Monoclinic Zr2NbVC2N2 from first principles

Zr2NbVC2N2 was modelled from ZrNbCN (Pmma; itself made from NbN by substitution) by making a 2 + 2 superlattice of Nb and V (100) planes (on the ordered crystal's own axes).

Method
Our DFT code relaxed the cell in r2SCAN, with our DFT code's soft PAW datasets, plane waves to 500 eV, Gaussian smearing of 0.1 eV. A copy was also relaxed with the hybrid HSE06 (our DFT code) and PBEsol (our DFT code).

Computing times, on virtual CPUs of a shared AMD EPYC server
Method | k-points | One run
r2SCAN (our DFT code) | 10×6×3 | 93 s on 1 CPU
r2SCAN (VASP) | 10×6×3 | not given
PBEsol (our DFT code) | 10×6×3 | 65 s on 1 CPU
r2SCAN-L (VASP) | 10×6×3 | not given
TPSS (VASP) | 10×6×3 | not given
HSE06 (our DFT code) | 10×6×3 | 73 s on 6 CPUs
HSE03+SOC (our DFT code) | 10×6×3 | 8.9 min on 16 CPUs
PBEsol+DMFT (w2dynamics) | 12×6×4 | not given
One run is the wall time to compute the 16-atom cell from scratch, at fixed geometry with those k-points, plus any analysis of its bands, orbitals and charges, which differs between methods. DMFT's k-points and times are for primitive cells, which can have fewer atoms, and one run covers its bands and all the iterations of its loop.

The formation energy's elemental references include diamond-cubic C. HSE06 tends to make a metal's bands too wide and its moments too large, so a GGA is often nearer to measurement. The density of states is a broadened average over interpolated bands, and can be 20% or more from the value at the Fermi level itself.

Structure
The crystal is monoclinic (P2/m). Its primitive cell in POSCAR format:
Zr2NbVC2N2
1.0
3.084 0 0
0 5.4382 0.0145
0 0.0286 10.7072
C N Zr V Nb
4 4 4 2 2
Direct
0.5 0.4946 0.2581
0.5 0.5054 0.7419
0.5 0.5 0
0.5 0.5 0.5
0 0.001 0.252
0 0.999 0.748
0 0 0
0 0 0.5
0.5 0.8444 0.3775
0.5 0.8405 0.8726
0.5 0.1595 0.1274
0.5 0.1556 0.6225
0 0.3526 0.3784
0 0.6474 0.6216
0 0.3417 0.872
0 0.6583 0.128

Properties
Formation energy (eV/atom): r2SCAN gives −1.096, HSE06 gives −1.035, PBEsol gives −1.060
Volume per atom (Å³): r2SCAN gives 11.22, HSE06 gives 11.02, PBEsol gives 10.96
Density of states within 0.4 eV of E_F (states/eV per atom): r2SCAN gives 0.39, HSE06 gives 0.27, PBEsol gives 0.41

It has no band gap in r2SCAN, and the states at the Fermi level are mainly V d and Zr d. It has none in HSE06 or HSE03+SOC either. Dynamical mean-field theory (PBEsol+DMFT in w2dynamics; U = 3.1 eV and J = 0.48 eV on Nb d; U = 5.8 eV and J = 0.64 eV on V d; a static U of 6 eV on N p) describes the paramagnet at 600 K. Such results depend on U and J, and some true Mott insulators stay metals. The paramagnet is a Fermi liquid. It has a mass enhancement of 1.2 and no large unscreened d moment.

Stability
At 0 K, PBEsol finds no imaginary vibration at the zone centre, though the machine-learned potential SevenNet-0 finds it unstable, with imaginary vibration at the zone centre (down to 78i cm⁻¹).